Relaxed structures: Cd5SSe4

Films of Cd5SSe4 with (100) faces were cut to different thicknesses. Each has the bulk's composition, and bare surfaces. Indices refer to the conventional cell of the ordered crystal (Imm2). On the cubic axes of the simpler crystal in which S and Se aren't told apart, (100) is of the type {110}. The in-plane lattice was held at the bulk's, and all atoms relaxed.

Cd5SSe4 (Imm2), relaxed in PBE:
{"group": "Imm2", "cell": {"a": 4.343, "b": 21.724, "c": 6.137}, "sites": [["Cd", "2a", 0, 0, 0.0173], ["Cd", "4d", 0, 0.2002, 0.9952], ["Cd", "4d", 0, 0.4041, 0.9959], ["S", "2b", 0, 0.5, 0.749], ["Se", "4d", 0, 0.0979, 0.751], ["Se", "4d", 0, 0.3018, 0.7498]]}

The (100) surface of Cd5SSe4 (Imm2), 4.3 Å film, relaxed in r2SCAN:
20
Lattice="6.0766 0 0 0 21.5156 0 0 0 15.1714" pbc="T T F"
Se 4.328 8.59 6.214
Se 4.328 12.926 6.214
Se 4.331 4.26 6.293
Se 4.331 17.256 6.293
S 4.32 0 6.542
Cd 3.244 10.758 7.145
Cd 3.268 6.442 7.226
Cd 3.268 15.074 7.226
Cd 3.28 2.118 7.325
Cd 3.28 19.397 7.325
Cd 0.242 8.639 7.846
Cd 0.242 12.876 7.846
Cd 0.229 4.316 7.945
Cd 0.229 17.2 7.945
Cd 0.206 0 8.027
S 1.282 10.758 8.629
Se 1.293 6.498 8.878
Se 1.293 15.018 8.878
Se 1.29 2.168 8.957
Se 1.29 19.348 8.957

The (100) surface of Cd5SSe4 (Imm2), 4.3 Å film, relaxed in PBE:
20
Lattice="6.137 0 0 0 21.7239 0 0 0 15.1714" pbc="T T F"
Se 4.378 8.677 6.214
Se 4.378 13.047 6.214
Se 4.38 4.304 6.278
Se 4.38 17.42 6.278
S 4.368 0 6.521
Cd 3.267 10.862 7.146
Cd 3.295 6.504 7.217
Cd 3.295 15.22 7.217
Cd 3.308 2.136 7.301
Cd 3.308 19.588 7.301
Cd 0.24 8.726 7.871
Cd 0.24 12.998 7.871
Cd 0.198 0 8.025
Cd 0.226 4.358 7.955
Cd 0.226 17.366 7.955
S 1.299 10.862 8.65
Se 1.312 6.558 8.894
Se 1.312 15.166 8.894
Se 1.309 2.185 8.957
Se 1.309 19.539 8.957

The (100) surface of Cd5SSe4 (Imm2), 6.5 Å film, relaxed in r2SCAN:
30
Lattice="6.0766 0 0 0 21.5156 0 0 0 17.3427" pbc="T T F"
Se 4.563 4.282 6.333
Se 4.563 17.234 6.333
Se 4.525 8.641 6.357
Se 4.525 12.874 6.357
S 4.512 0 6.48
Cd 3.306 2.108 6.93
Cd 3.287 6.446 6.926
Cd 3.287 15.069 6.926
Cd 3.306 19.407 6.93
Cd 3.175 10.758 6.972
Cd 5.816 0 8.671
Se 1.343 2.144 8.671
Cd 5.836 4.31 8.671
Se 1.33 6.486 8.671
Cd 5.843 8.68 8.671
S 1.316 10.758 8.671
Cd 5.843 12.835 8.671
Se 1.33 15.03 8.671
Cd 5.836 17.206 8.671
Se 1.343 19.372 8.671
Cd 3.306 2.108 10.413
Cd 3.287 6.446 10.416
Cd 3.175 10.758 10.371
Cd 3.287 15.069 10.416
Cd 3.306 19.407 10.413
S 4.512 0 10.863
Se 4.563 4.282 11.01
Se 4.525 8.641 10.985
Se 4.525 12.874 10.985
Se 4.563 17.234 11.01

The (100) surface of Cd5SSe4 (Imm2), 6.5 Å film, relaxed in PBE:
30
Lattice="6.137 0 0 0 21.7239 0 0 0 17.3427" pbc="T T F"
Se 4.608 4.321 6.31
Se 4.57 8.725 6.335
Se 4.57 12.999 6.335
Se 4.608 17.403 6.31
S 4.557 0 6.461
Cd 3.337 2.125 6.909
Cd 3.318 6.508 6.906
Cd 3.318 15.216 6.906
Cd 3.337 19.599 6.909
Cd 3.206 10.862 6.955
Cd 5.872 0 8.671
Se 1.359 2.162 8.671
Cd 5.895 4.349 8.671
Se 1.345 6.547 8.671
Cd 5.903 8.764 8.671
S 1.333 10.862 8.671
Cd 5.903 12.96 8.671
Se 1.345 15.177 8.671
Cd 5.895 17.375 8.671
Se 1.359 19.562 8.671
Cd 3.337 2.125 10.434
Cd 3.318 6.508 10.437
Cd 3.206 10.862 10.388
Cd 3.318 15.216 10.437
Cd 3.337 19.599 10.434
S 4.557 0 10.882
Se 4.608 4.321 11.033
Se 4.57 8.725 11.008
Se 4.57 12.999 11.008
Se 4.608 17.403 11.033

The (100) surface of Cd5SSe4 (Imm2), 8.7 Å film, relaxed in r2SCAN:
40
Lattice="6.0766 0 0 0 21.5156 0 0 0 19.5141" pbc="T T F"
Se 4.527 4.264 6.295
Se 4.511 8.636 6.292
Se 4.511 12.879 6.292
Se 4.527 17.251 6.295
S 4.486 0 6.51
Cd 3.339 2.113 7.106
Cd 3.361 6.447 7.062
Cd 3.265 10.758 7.109
Cd 3.361 15.069 7.062
Cd 3.339 19.403 7.106
Cd 5.957 4.306 8.489
Cd 5.987 8.675 8.456
Cd 5.987 12.84 8.456
Cd 5.957 17.21 8.489
Cd 5.888 0 8.582
S 1.386 10.758 8.749
Se 1.388 2.133 8.826
Se 1.397 6.479 8.77
Se 1.397 15.037 8.77
Se 1.388 19.382 8.826
Se 4.435 4.279 10.744
Se 4.427 8.625 10.688
Se 4.427 12.891 10.688
Se 4.435 17.237 10.744
S 4.424 0 10.765
Cd 2.849 10.758 10.932
Cd 2.919 6.452 11.025
Cd 2.919 15.064 11.025
Cd 2.949 2.082 11.058
Cd 2.949 19.433 11.058
Cd 0.227 0 12.405
Cd 0.3 8.645 12.408
Cd 0.3 12.871 12.408
Cd 0.323 4.311 12.452
Cd 0.323 17.204 12.452
S 1.447 10.758 13.004
Se 1.473 2.122 13.222
Se 1.488 6.493 13.22
Se 1.488 15.022 13.22
Se 1.473 19.394 13.222

The (100) surface of Cd5SSe4 (Imm2), 8.7 Å film, relaxed in PBE:
40
Lattice="6.137 0 0 0 21.7239 0 0 0 19.5141" pbc="T T F"
Se 4.574 4.306 6.261
Se 4.558 8.722 6.266
Se 4.558 13.002 6.266
Se 4.574 17.418 6.261
S 4.534 0 6.478
Cd 3.385 6.508 7.02
Cd 3.385 15.215 7.02
Cd 3.366 2.13 7.06
Cd 3.287 10.862 7.076
Cd 3.366 19.594 7.06
Cd 6.017 4.348 8.478
Cd 6.048 8.76 8.452
Cd 6.048 12.964 8.452
Cd 6.017 17.376 8.478
Cd 5.948 0 8.568
S 1.402 10.862 8.737
Se 1.407 2.154 8.803
Se 1.415 6.541 8.755
Se 1.415 15.183 8.755
Se 1.407 19.57 8.803
Se 4.475 8.708 10.711
Se 4.475 13.015 10.711
S 4.471 0 10.777
Se 4.483 4.321 10.76
Se 4.483 17.403 10.76
Cd 2.88 10.862 10.946
Cd 2.949 6.514 11.036
Cd 2.949 15.21 11.036
Cd 2.979 2.102 11.062
Cd 2.979 19.622 11.062
Cd 0.219 0 12.438
Cd 0.317 4.353 12.494
Cd 0.298 8.732 12.454
Cd 0.298 12.992 12.454
Cd 0.317 17.37 12.494
S 1.465 10.862 13.036
Se 1.49 2.14 13.248
Se 1.49 19.584 13.248
Se 1.506 6.556 13.253
Se 1.506 15.168 13.253
